Li2FeP2Te6 (P312)

This crystal was modelled from Li2FeP2S6 (P312) by replacing S by Te.

Structure relaxed by PBEsol in the program VASP. Also run on that structure: r2SCAN+rVV10 (VASP). Relaxed separately: the machine-learned potential PET-OMat-S.

Computing times, on virtual CPUs of a shared server
Method | k-points | One run
PBEsol (VASP) | 6×6×5 | 3.1 min on 2 CPUs
r2SCAN+rVV10 (VASP) | 6×6×5 | 4.6 min on 4 CPUs
PET-OMat-S | n/a | under 1 s on 1 CPU
One run is the wall time to compute the 11-atom cell from scratch, at fixed geometry with those k-points, plus any analysis of its bands, orbitals and charges, which differs between methods.

The density of states is a broadened average over interpolated bands, and can be 20% or more from the value at the Fermi level itself. The orbitals' densities at the program's own Fermi level add up to more than the PBEsol density of states. Two such values in three are over 10% too low, and some by half. The properties listed below are for a state with no moment on Fe. Spin-orbit coupling is left out of the properties listed below, though the crystal holds Te. The formation energy's elemental references include orthorhombic P.

Property | Method and value
Band gap (eV) | PBEsol gives 0.00, r2SCAN+rVV10 gives 0.25
Formation energy (eV/atom) | PBEsol gives −0.209, PET-OMat-S gives −0.208
Volume per atom (Å³) | PBEsol gives 25.15, PET-OMat-S gives 26.69
Bulk modulus (GPa) | PET-OMat-S gives 23
Density of states within 0.4 eV of E_F (states/eV per atom) | PBEsol gives 0.31

It has no band gap in PBEsol, and the states at the Fermi level are mainly Fe d and Te p. Local-orbital PBE in the program SIESTA disagrees on the density of states within 0.4 eV of E_F, giving 0.45 states/eV per atom.

At 0 K, PET-OMat-S finds no imaginary vibration in a supercell of 44 atoms.

The crystal is trigonal (P312). Its primitive cell in fractional coordinates:
a, b, c = 6.722, 6.722, 7.069 Å; α, β, γ = 90°, 90°, 120°
Li 0.3333 0.6667 0
Li 0.3333 0.6667 0.5
P 0.6667 0.3333 0.6554
P 0.6667 0.3333 0.3446
Te 0.284 0.9916 0.7347
Te 0.7076 0.716 0.7347
Te 0.0084 0.2924 0.7347
Te 0.0084 0.716 0.2653
Te 0.7076 0.9916 0.2653
Te 0.284 0.2924 0.2653
Fe 0 0 0.5